Relaxed structures: CuGaS2

In CuGaS2, every Cu atom was replaced by Li or Au. Each began in the structure of CuGaS2, and the atoms and the lattice relaxed within its symmetry.

CuGaS2 (I-42d), relaxed in PBEsol (VASP):
{"group": "I-42d", "cell": {"a": 5.284, "c": 10.482}, "sites": [["Cu", "4a", 0, 0, 0], ["Ga", "4b", 0, 0, 0.5], ["S", "8d", 0.2462, 0.75, 0.125]]}

CuGaS2 (I-42d), relaxed in LDA (GPAW):
{"group": "I-42d", "cell": {"a": 5.249, "c": 10.444}, "sites": [["Cu", "4a", 0, 0, 0], ["Ga", "4b", 0, 0, 0.5], ["S", "8d", 0.2421, 0.75, 0.125]]}

CuGaS2 (I-42d), relaxed in vdW-DF3-opt2 (Quantum ESPRESSO):
{"group": "I-42d", "cell": {"a": 5.32, "c": 10.548}, "sites": [["Cu", "4a", 0, 0, 0], ["Ga", "4b", 0, 0, 0.5], ["S", "8d", 0.2464, 0.75, 0.125]]}

CuGaS2 (I-42d), relaxed in r2SCAN (GPAW):
{"group": "I-42d", "cell": {"a": 5.339, "c": 10.551}, "sites": [["Cu", "4a", 0, 0, 0], ["Ga", "4b", 0, 0, 0.5], ["S", "8d", 0.2494, 0.75, 0.125]]}

CuGaS2 (I-42d), relaxed in PBE0-1/3 (VASP):
{"group": "I-42d", "cell": {"a": 5.362, "c": 10.497}, "sites": [["Cu", "4a", 0, 0, 0], ["Ga", "4b", 0, 0, 0.5], ["S", "8d", 0.2425, 0.75, 0.625]]}

LiGaS2 (I-42d), relaxed in LDA (GPAW):
{"group": "I-42d", "cell": {"a": 5.498, "c": 10.223}, "sites": [["Ga", "4b", 0, 0, 0.5], ["Li", "4a", 0, 0, 0], ["S", "8d", 0.2351, 0.75, 0.625]]}

LiGaS2 (I-42d), relaxed in vdW-DF3-opt2 (Quantum ESPRESSO):
{"group": "I-42d", "cell": {"a": 5.55, "c": 10.323}, "sites": [["Ga", "4b", 0, 0, 0.5], ["Li", "4a", 0, 0, 0], ["S", "8d", 0.2338, 0.75, 0.625]]}

LiGaS2 (I-42d), relaxed in PBE0-1/3 (VASP):
{"group": "I-42d", "cell": {"a": 5.556, "c": 10.263}, "sites": [["Ga", "4b", 0, 0, 0.5], ["Li", "4a", 0, 0, 0], ["S", "8d", 0.2279, 0.75, 0.625]]}

AuGaS2 (I-42d), unstable to distortion according to a learned potential, relaxed in LDA (GPAW):
{"group": "I-42d", "cell": {"a": 5.554, "c": 10.652}, "sites": [["Au", "4a", 0, 0, 0], ["Ga", "4b", 0, 0, 0.5], ["S", "8d", 0.2262, 0.75, 0.625]]}

AuGaS2 (I-42d), unstable to distortion according to a learned potential, relaxed in vdW-DF3-opt2 (Quantum ESPRESSO):
{"group": "I-42d", "cell": {"a": 5.657, "c": 10.663}, "sites": [["Au", "4a", 0, 0, 0], ["Ga", "4b", 0, 0, 0.5], ["S", "8d", 0.2216, 0.75, 0.625]]}

AuGaS2 (I-42d), unstable to distortion according to a learned potential, relaxed in r2SCAN (GPAW):
{"group": "I-42d", "cell": {"a": 5.679, "c": 10.629}, "sites": [["Au", "4a", 0, 0, 0], ["Ga", "4b", 0, 0, 0.5], ["S", "8d", 0.218, 0.75, 0.625]]}

AuGaS2 (I-42d), unstable to distortion according to a learned potential, relaxed in HSE06 (VASP):
{"group": "I-42d", "cell": {"a": 5.647, "c": 10.63}, "sites": [["Au", "4a", 0, 0, 0], ["Ga", "4b", 0, 0, 0.5], ["S", "8d", 0.2167, 0.75, 0.625]]}

AuGaS2 (I-42d), unstable to distortion according to a learned potential, relaxed in PBE0-1/3 (VASP):
{"group": "I-42d", "cell": {"a": 5.639, "c": 10.581}, "sites": [["Au", "4a", 0, 0, 0], ["Ga", "4b", 0, 0, 0.5], ["S", "8d", 0.2153, 0.75, 0.625]]}
